Relaxed structures: La4SbSe2S

One point defect at a time was put into La4SbSe2S: Sb-on-S antisite; Sb vacancy; La vacancy (next to 2 S, 1 Sb and 3 Se). The perfect cell has 32 atoms. Its lattice was held, and the atoms relaxed.

A neutral Sb-on-S antisite in La4SbSe2S (Imma), 32-atom cell, relaxed in r2SCAN:
{"group": "P2/m", "cell": {"a": 8.715, "b": 8.762, "c": 12.359, "beta": 90.0}, "sites": [["La", "2m", 0.0104, 0, 0.7438], ["La", "2m", 0.4889, 0, 0.7423], ["La", "2n", 0.0085, 0.5, 0.7442], ["La", "2n", 0.4915, 0.5, 0.7542], ["La", "4o", 0.2505, 0.2377, 0.505], ["La", "4o", 0.2587, 0.2498, 0.996], ["S", "1c", 0, 0, 0.5], ["S", "1e", 0.5, 0.5, 0], ["S", "1g", 0.5, 0, 0.5], ["Sb", "1b", 0, 0.5, 0], ["Sb", "4o", 0.2507, 0.2488, 0.251], ["Se", "1a", 0, 0, 0], ["Se", "1d", 0.5, 0, 0], ["Se", "1f", 0, 0.5, 0.5], ["Se", "1h", 0.5, 0.5, 0.5], ["Se", "4o", 0.2503, 0.2511, 0.75]]}

A neutral Sb-on-S antisite in La4SbSe2S (Imma), 32-atom cell, relaxed in PBEsol:
{"group": "P2/m", "cell": {"a": 8.585, "b": 8.633, "c": 12.178, "beta": 90.0}, "sites": [["La", "2m", 0.011, 0, 0.7445], ["La", "2m", 0.4888, 0, 0.7429], ["La", "2n", 0.0104, 0.5, 0.7437], ["La", "2n", 0.4901, 0.5, 0.7546], ["La", "4o", 0.2505, 0.2389, 0.505], ["La", "4o", 0.2595, 0.2493, 0.995], ["S", "1c", 0, 0, 0.5], ["S", "1e", 0.5, 0.5, 0], ["S", "1g", 0.5, 0, 0.5], ["Sb", "1b", 0, 0.5, 0], ["Sb", "4o", 0.2503, 0.2495, 0.2504], ["Se", "1a", 0, 0, 0], ["Se", "1d", 0.5, 0, 0], ["Se", "1f", 0, 0.5, 0.5], ["Se", "1h", 0.5, 0.5, 0.5], ["Se", "4o", 0.2503, 0.2505, 0.7497]]}

A neutral Sb vacancy in La4SbSe2S (Imma), 32-atom cell, relaxed in r2SCAN:
{"group": "P2/m", "cell": {"a": 8.762, "b": 8.715, "c": 12.359, "beta": 90.0}, "sites": [["La", "2m", 0.0132, 0, 0.7467], ["La", "2m", 0.4884, 0, 0.7482], ["La", "2n", 0.0103, 0.5, 0.7554], ["La", "2n", 0.4895, 0.5, 0.757], ["La", "4o", 0.251, 0.2396, 0.5058], ["La", "4o", 0.2526, 0.2594, 0.9948], ["S", "4o", 0.2508, 0.2498, 0.7507], ["Sb", "1a", 0, 0, 0], ["Sb", "1f", 0, 0.5, 0.5], ["Sb", "1h", 0.5, 0.5, 0.5], ["Se", "1b", 0, 0.5, 0], ["Se", "1c", 0, 0, 0.5], ["Se", "1e", 0.5, 0.5, 0], ["Se", "1g", 0.5, 0, 0.5], ["Se", "4o", 0.2504, 0.2478, 0.2491]]}

A neutral Sb vacancy in La4SbSe2S (Imma), 32-atom cell, relaxed in PBEsol:
{"group": "P2/m", "cell": {"a": 8.633, "b": 8.585, "c": 12.178, "beta": 90.0}, "sites": [["La", "2m", 0.0121, 0, 0.746], ["La", "2m", 0.4894, 0, 0.7474], ["La", "2n", 0.0099, 0.5, 0.7557], ["La", "2n", 0.4901, 0.5, 0.7569], ["La", "4o", 0.2509, 0.2388, 0.5055], ["La", "4o", 0.2524, 0.26, 0.995], ["S", "4o", 0.2509, 0.2496, 0.7508], ["Sb", "1a", 0, 0, 0], ["Sb", "1f", 0, 0.5, 0.5], ["Sb", "1h", 0.5, 0.5, 0.5], ["Se", "1b", 0, 0.5, 0], ["Se", "1c", 0, 0, 0.5], ["Se", "1e", 0.5, 0.5, 0], ["Se", "1g", 0.5, 0, 0.5], ["Se", "4o", 0.2504, 0.2482, 0.2492]]}

A neutral La vacancy (next to 2 S, 1 Sb and 3 Se) in La4SbSe2S (Imma), 32-atom cell, relaxed in r2SCAN:
31
Lattice="-8.7154 0 0 0 -8.7615 0 0 0 12.3588" pbc="T T T"
Se -4.358 -4.401 0.046
La -6.459 -6.592 0.103
La -2.257 -6.592 0.103
La 0 -8.695 3.13
S -6.637 -6.468 3.093
S -2.079 -6.468 3.093
La -4.358 -4.445 3.08
La 0 -4.395 3.134
Se -6.572 -2.23 3.096
Se -2.143 -2.23 3.096
Sb -4.358 -0.012 6.037
La -6.587 -6.596 6.104
La -2.128 -6.596 6.104
Se 0 -8.759 6.161
Sb -4.358 -4.387 6.21
Se 0 -4.406 6.167
La -6.606 -2.183 6.229
La -2.109 -2.183 6.229
La 0 -4.281 9.206
La 0 -0.11 9.205
Se -6.536 -6.583 9.279
Se -2.179 -6.583 9.279
S -6.528 -2.193 9.281
S -2.187 -2.193 9.281
La -4.358 -0.106 9.255
La -4.358 -4.296 9.352
Se -4.358 -8.75 12.338
Sb 0 -4.388 12.344
La -6.442 -2.187 12.339
La -2.274 -2.187 12.339
Sb 0 -0.013 12.356

A neutral La vacancy (next to 2 S, 1 Sb and 3 Se) in La4SbSe2S (Imma), 32-atom cell, relaxed in PBEsol:
31
Lattice="-8.5848 0 0 0 -8.6327 0 0 0 12.1778" pbc="T T T"
Se -4.292 -4.334 0.043
Sb 0 -0.013 0
La -6.352 -6.495 0.101
La -2.233 -6.495 0.101
S -6.53 -6.381 3.047
S -2.054 -6.381 3.047
La -4.292 -4.386 3.028
Se -6.458 -2.183 3.048
Se -2.127 -2.183 3.048
La 0 -8.563 3.096
La 0 -4.328 3.105
Sb -4.292 -0.009 5.909
La -6.505 -6.495 6.02
La -2.079 -6.495 6.02
Sb -4.292 -4.325 6.12
Se 0 -4.332 6.084
La -6.513 -2.152 6.136
La -2.072 -2.152 6.136
Se 0 -0.004 6.077
Se -6.437 -6.487 9.146
Se -2.148 -6.487 9.146
La 0 -4.231 9.071
S -6.434 -2.162 9.144
S -2.151 -2.162 9.144
La -4.292 -0.098 9.113
La 0 -0.1 9.068
La -4.292 -4.239 9.22
Se -4.292 -8.628 12.161
Sb 0 -4.326 12.171
La -6.339 -2.158 12.156
La -2.245 -2.158 12.156
